Relaxed structures: ZrSnS4

Sheets with different numbers of (100) layers were taken from layered ZrSnS4, stacked as in the bulk. Indices refer to the conventional cell of the ordered crystal (P2/m). On the hexagonal axes of the simpler crystal in which Zr and Sn aren't told apart, (100) is of the type {0001}. Each sheet stands free in vacuum, and its atoms and in-plane lattice relaxed.

ZrSnS4 (P2/m), relaxed in PBE+D3(BJ) (GPAW):
{"group": "P2/m", "cell": {"a": 5.706, "b": 3.639, "c": 6.404, "beta": 91.97}, "sites": [["S", "2m", 0.2564, 0, 0.6712], ["S", "2n", 0.2582, 0.5, 0.1668], ["Sn", "1f", 0, 0.5, 0.5], ["Zr", "1a", 0, 0, 0]]}
